Computed properties of BiSbSe3 (C2/m)

BiSbSe3 was modelled from BiSbTe3 (C2/m; itself made from Sb2Te3 by substitution) by replacing Te by Se.

How was it computed?
We optimised the atoms and lattice with plane-wave PBE+D3(BJ) in our DFT code, keeping the symmetry. We then ran the hybrid HSE06 (VASP) on the result. For comparison we relaxed it with the machine-learned potential PET-OMat-S+D3(BJ).

Computing times, on virtual CPUs of a shared Intel Xeon (Granite Rapids) server
Method | k-points | One run
PBE+D3(BJ) (our DFT code) | 6×6×3 | 2.6 min on 1 CPU
r2SCAN (VASP) | 6×6×3 | not given
HSE06 (VASP) | 3×3×2 | not given
PET-OMat-S+D3(BJ) | n/a | under 1 s on 1 CPU
One run is the wall time to compute the 10-atom cell from scratch, at fixed geometry with those k-points, plus any analysis of its bands, orbitals and charges, which differs between methods.

Spin-orbit coupling is left out of the properties listed below, though the crystal holds Bi.

Where are the atoms?
{"space_group": "C2/m (No. 12)", "abc_angstrom": [18.985, 4.082, 7.088], "angles": [90, 97.05, 90], "sites": [["Sb", "4i", 0.5999, 0, 0.1982], ["Se", "4i", 0.1831, 0, 0.3835], ["Se", "4i", 0.3163, 0, 0.0947], ["Se", "2a", 0, 0, 0], ["Se", "2d", 0, 0.5, 0.5], ["Bi", "4i", 0.1008, 0, 0.7006]]}

What does the calculation predict?
Band gap (eV): HSE06 gives 0.15
Formation energy (eV/atom): PBE+D3(BJ) gives −0.334, PET-OMat-S+D3(BJ) gives −0.338
Volume per atom (Å³): PBE+D3(BJ) gives 27.26, PET-OMat-S+D3(BJ) gives 27.40
Bulk modulus (GPa): PBE+D3(BJ) gives 40, PET-OMat-S+D3(BJ) gives 38
Shear modulus (GPa): PBE+D3(BJ) gives 25, PET-OMat-S+D3(BJ) gives 20
Highest TO phonon at Γ (cm⁻¹): PBE+D3(BJ) gives 193, PET-OMat-S+D3(BJ) gives 193

What is known of its stability?
At 0 K, PBE+D3(BJ) finds no imaginary vibration at the zone centre.